Relaxed structures: GdBi2O4I

Hydrostatic pressure was applied to GdBi2O4I. The atoms and the lattice relaxed at each pressure.

GdBi2O4I (P4/mmm), spin-polarized, relaxed in PBEsol (VASP):
{"group": "P4/mmm", "cell": {"a": 3.918, "c": 9.509}, "sites": [["Bi", "2h", 0.5, 0.5, 0.2612], ["Gd", "1a", 0, 0, 0], ["I", "1b", 0, 0, 0.5], ["O", "4i", 0, 0.5, 0.1464]]}

GdBi2O4I (P4/mmm), at 2 GPa, spin-polarized, relaxed in PBEsol (VASP):
{"group": "P4/mmm", "cell": {"a": 3.898, "c": 9.332}, "sites": [["Bi", "2h", 0.5, 0.5, 0.2656], ["Gd", "1a", 0, 0, 0], ["I", "1b", 0, 0, 0.5], ["O", "4i", 0, 0.5, 0.1485]]}

GdBi2O4I (P4/mmm), at 4 GPa, spin-polarized, relaxed in PBEsol (VASP):
{"group": "P4/mmm", "cell": {"a": 3.882, "c": 9.179}, "sites": [["Bi", "2h", 0.5, 0.5, 0.2693], ["Gd", "1a", 0, 0, 0], ["I", "1b", 0, 0, 0.5], ["O", "4i", 0, 0.5, 0.1504]]}

GdBi2O4I (P4/mmm), at 6 GPa, spin-polarized, relaxed in PBEsol (VASP):
{"group": "P4/mmm", "cell": {"a": 3.867, "c": 9.046}, "sites": [["Bi", "2h", 0.5, 0.5, 0.2725], ["Gd", "1a", 0, 0, 0], ["I", "1b", 0, 0, 0.5], ["O", "4i", 0, 0.5, 0.1519]]}
